Crystal record: KAg3ZrSe3S (R3m)

KAg3ZrSe3S was built from KAg3ZrSe4 (P-43m) by replacing 25% of the Se by S in an ordered pattern.

We optimised the atoms and lattice with plane-wave r2SCAN in VASP, keeping the symmetry. We then ran G0W0@HSE06 (VASP) on the result. For comparison we relaxed it with PBEsol (VASP).

Computing times, on virtual CPUs of a shared Intel Xeon server
Method | k-points | One run
r2SCAN (VASP) | 4×4×4 | 4 min on 1 CPU
PBEsol (VASP) | 4×4×4 | 94 s on 1 CPU
MS-PBEl (VASP) | 4×4×4 | 4.1 min on 1 CPU
LAK (VASP) | 4×4×4 | 3.3 min on 2 CPUs
HSE06 (VASP) | 3×3×3 | 7.8 min on 16 CPUs
G0W0@HSE06 (VASP) | 2×2×2 | 25 min on 16 CPUs
evGW0@PBEsol (VASP) | 2×2×2 | 15 min on 16 CPUs
One run is the wall time to compute the 9-atom cell from scratch, at fixed geometry with those k-points, plus any analysis of its bands, orbitals and charges, which differs between methods. Semilocal runs correct the energies, forces and stresses of HSE06 (VASP) for a coarse k-mesh, and a single run's time leaves them out.

The G0W0@HSE06 gap is rough, as its basis and k-mesh aren't fully converged. The formation energy's elemental references include the S8 molecule.

The crystal is trigonal (R3m). Its primitive cell in POSCAR format:
KAg3ZrSe3S
1.0
6.3976 0.195 0.195
0.195 6.3976 0.195
0.195 0.195 6.3976
K S Se Zr Ag
1 1 3 1 3
Direct
0.0395 0.0395 0.0395
0.2908 0.2908 0.2908
0.2452 0.7218 0.7218
0.7218 0.7218 0.2452
0.7218 0.2452 0.7218
0.4947 0.4947 0.4947
0.9923 0.497 0.497
0.497 0.9923 0.497
0.497 0.497 0.9923

Property | Method and value
Band gap (eV) | r2SCAN gives 1.48, G0W0@HSE06 gives 2.45, PBEsol gives 1.06
Formation energy (eV/atom) | r2SCAN gives −0.881, PBEsol gives −0.728
Volume per atom (Å³) | r2SCAN gives 29.02, PBEsol gives 27.66
Mean static permittivity | PBEsol gives 7.1

In r2SCAN the gap is indirect; the valence edge is mainly Se p and Ag d; the conduction edge is mainly Ag s and Se s. The self-consistent evGW0@PBEsol in the program VASP gives a band gap of 2.08 eV.

At 0 K, r2SCAN finds almost no stiffness against one strain. Its r2SCAN energy of mixing from KAg3ZrSe4 and KAg3ZrS4 in the P-43m structure is −6 meV/atom.